Relaxed structures: NbW3Al2N6

One point defect at a time was put into NbW3Al2N6: N vacancy (site 4 of 4); C interstitial. The perfect cell has 36 atoms. Its lattice was held, and the atoms relaxed.

NbW3Al2N6 (P1), relaxed in r2SCAN:
36
Lattice="2.6127 1.5084 5.8458 -5.2253 -3.0168 5.8458 7.838 -4.5253 0" pbc="T T T"
N 5.225 -3.017 0.23
N 0 0 0.258
N 2.612 -1.508 0.389
Al 5.225 -3.017 2.065
Al 0 0 2.091
Nb 2.613 -1.509 2.443
N 6.175 -4.378 2.826
N 3.572 -3.159 2.826
N 0.704 -1.514 2.826
W 3.465 -6.012 4.912
W 0.898 -4.52 4.912
W 6.124 -4.52 4.912
W -1.751 -3.043 4.912
W 3.474 -3.043 4.912
W 8.699 -3.043 4.912
W 0.853 -1.487 4.912
W 6.078 -1.487 4.912
W 3.511 0.005 4.912
N 0 -3.017 6.104
N 5.225 -3.017 6.104
N -2.613 -1.508 6.076
N 2.613 -1.508 6.076
N 2.612 -4.525 6.235
N 0 0.001 6.235
Al 0 -3.017 7.936
Al 5.225 -3.017 7.936
Al -2.613 -1.509 7.911
Al 2.613 -1.509 7.911
Nb 2.613 -4.525 8.289
Nb 0 0 8.289
N 3.572 -6.176 8.672
N 0.704 -4.531 8.672
N 5.929 -4.531 8.672
N -1.663 -2.87 8.672
N 3.563 -2.87 8.672
N 0.959 -1.651 8.672

NbW3Al2N6 (started in P1), relaxed in PBEsol (doubtful: it relaxed to a cell whose proportions differ from the given one's by over 8%):
{"group": "R3", "cell": {"a": 5.209, "c": 17.491}, "sites": [["Al", "3a", 0, 0, 0.1188], ["Al", "3a", 0, 0, 0.7841], ["N", "3a", 0, 0, 0.0139], ["N", "3a", 0, 0, 0.355], ["N", "3a", 0, 0, 0.6791], ["N", "9b", 0.0011, 0.6353, 0.4957], ["Nb", "3a", 0, 0, 0.4722], ["W", "9b", 0.0057, 0.6674, 0.9466]]}

A neutral N vacancy (site 4 of 4) in NbW3Al2N6 (P1), 36-atom cell, relaxed in r2SCAN:
35
Lattice="2.6127 1.5084 5.8458 -5.2253 -3.0168 5.8458 7.838 -4.5253 0" pbc="T T T"
N 5.242 -2.98 0.203
N 7.863 -4.506 0.265
N 2.646 -1.498 0.414
Al 5.234 -3.009 2.043
Al 7.837 -4.509 2.086
Nb 2.607 -1.514 2.553
N 6.186 -4.35 2.847
N 3.578 -3.21 2.81
N 0.678 -1.51 2.8
W 3.442 -6.036 4.884
W 6.208 -4.598 4.908
W 0.94 -4.473 4.908
W 3.389 -3.083 4.874
W 8.716 -3.068 4.922
W -1.72 -3.044 4.906
W 0.836 -1.468 4.904
W 3.513 0.032 4.91
W 6.051 -1.418 4.968
N 5.205 -6.041 6.033
N 5.187 -3.044 5.953
N 2.627 -1.515 6.029
N 0.013 -3.026 6.099
N 0.002 -0.006 6.278
Al 5.217 -3.03 7.827
Al 0.003 -3.029 7.926
Al -2.622 -1.518 7.877
Al 2.606 -1.509 7.869
Nb 7.826 -4.524 8.381
Nb 2.609 -4.512 8.608
N 5.897 -4.529 8.633
N 3.594 -2.835 8.639
N 3.583 -6.183 8.666
N 0.653 -4.538 8.727
N -1.656 -2.855 8.659
N 0.969 -1.672 8.661

A neutral N vacancy (site 4 of 4) in NbW3Al2N6 (P1), 36-atom cell, relaxed in PBEsol (doubtful: it relaxed to a cell whose proportions differ from the given one's by over 8%):
35
Lattice="2.6043 1.5036 5.8303 -5.2086 -3.0072 5.8303 7.8129 -4.5108 0" pbc="T T T"
N 7.827 -4.492 0.23
N 5.218 -2.989 0.174
N 2.61 -1.492 0.397
Al 5.217 -3.004 2.02
Al 7.815 -4.5 2.059
Nb 2.606 -1.508 2.524
N 6.167 -4.343 2.831
N 3.574 -3.181 2.827
N 0.678 -1.508 2.816
W 3.438 -5.998 4.876
W 0.931 -4.478 4.901
W 6.148 -4.523 4.888
W 3.439 -3.057 4.872
W 8.668 -3.074 4.899
W -1.736 -3.045 4.892
W 0.844 -1.451 4.881
W 6.028 -1.462 4.932
W 3.505 0.026 4.893
N 5.192 -6.021 5.999
N 0.009 -3.013 6.049
N 5.18 -3.027 6.025
N 2.62 -1.512 6
N -0.004 -0.023 6.249
Al 5.203 -6.016 7.845
Al 2.603 -1.506 7.843
Al 0.006 -3.012 7.884
Al 5.199 -3.014 7.867
Nb 7.809 -4.509 8.345
Nb 2.599 -4.502 8.566
N 3.577 -6.174 8.66
N 0.655 -4.519 8.684
N 5.883 -4.516 8.654
N -1.646 -2.84 8.652
N 3.572 -2.821 8.671
N 0.971 -1.667 8.659

A neutral C interstitial in NbW3Al2N6 (P1), 36-atom cell, relaxed in r2SCAN:
37
Lattice="2.6127 1.5084 5.8458 -5.2253 -3.0168 5.8458 7.838 -4.5253 0" pbc="T T T"
N 5.249 -3.021 0.307
N -0.005 -0.071 0.315
N 2.604 -1.529 0.468
Al 7.84 -4.491 2.135
Al 5.216 -3.025 2.144
Nb 2.587 -1.524 2.542
N 6.17 -4.396 2.881
N 3.569 -3.176 2.923
N 0.666 -1.495 2.868
W 3.587 -6.313 4.82
W 6.151 -4.513 4.95
W 0.848 -4.396 5.029
W -1.745 -3.107 4.953
W 8.694 -3.09 4.98
W 3.454 -2.872 4.999
W 6.071 -1.518 5.009
W 0.806 -1.447 4.953
W 3.528 -0.006 4.96
C 2.818 -4.868 5.779
N -2.574 -1.56 6.074
N 2.566 -1.392 6.131
N 5.192 -3.062 6.176
N -0.102 -2.948 6.177
N 7.741 -4.514 6.276
N 2.413 -3.962 6.601
Al -2.619 -1.523 7.903
Al -0.008 -3.053 7.995
Al 5.253 -3.036 7.994
Al 2.65 -1.532 7.96
Nb 0.094 -0.04 8.27
N 5.995 -4.568 8.647
N 3.572 -6.141 8.695
Nb 2.605 -4.466 8.703
N -1.681 -2.889 8.689
N 0.993 -1.71 8.709
N 0.666 -4.551 8.755
N 3.642 -2.804 8.807

A neutral C interstitial in NbW3Al2N6 (P1), 36-atom cell, relaxed in PBEsol (doubtful: it relaxed to a cell whose proportions differ from the given one's by over 8%):
37
Lattice="2.6043 1.5036 5.8303 -5.2086 -3.0072 5.8303 7.8129 -4.5108 0" pbc="T T T"
N 5.236 -3.013 0.291
N -0.001 -0.07 0.297
N 2.59 -1.525 0.462
Al 7.817 -4.474 2.122
Al 5.195 -3.019 2.132
Nb 2.574 -1.521 2.535
N 6.15 -4.382 2.889
N 3.555 -3.167 2.936
N 0.655 -1.494 2.876
W 3.576 -6.278 4.81
W 6.124 -4.504 4.931
W -1.745 -3.102 4.931
W 0.801 -1.437 4.934
W 3.521 -0.007 4.935
W 0.854 -4.388 5.017
W 8.664 -3.084 4.967
W 3.431 -2.875 4.983
W 6.055 -1.509 4.994
C 2.802 -4.85 5.801
N -2.563 -1.555 6.043
N 5.171 -3.051 6.14
N -0.107 -2.931 6.141
N 2.552 -1.376 6.095
N 7.711 -4.491 6.253
N 2.387 -3.91 6.594
Al -2.606 -1.519 7.877
Al 2.647 -1.536 7.921
Al -0.003 -3.052 7.96
Al 5.241 -3.027 7.961
Nb 0.104 -0.049 8.247
N 5.985 -4.552 8.635
N 3.567 -6.125 8.702
Nb 2.6 -4.449 8.677
N -1.671 -2.881 8.679
N 0.999 -1.719 8.702
N 0.663 -4.543 8.755
N 3.639 -2.792 8.804
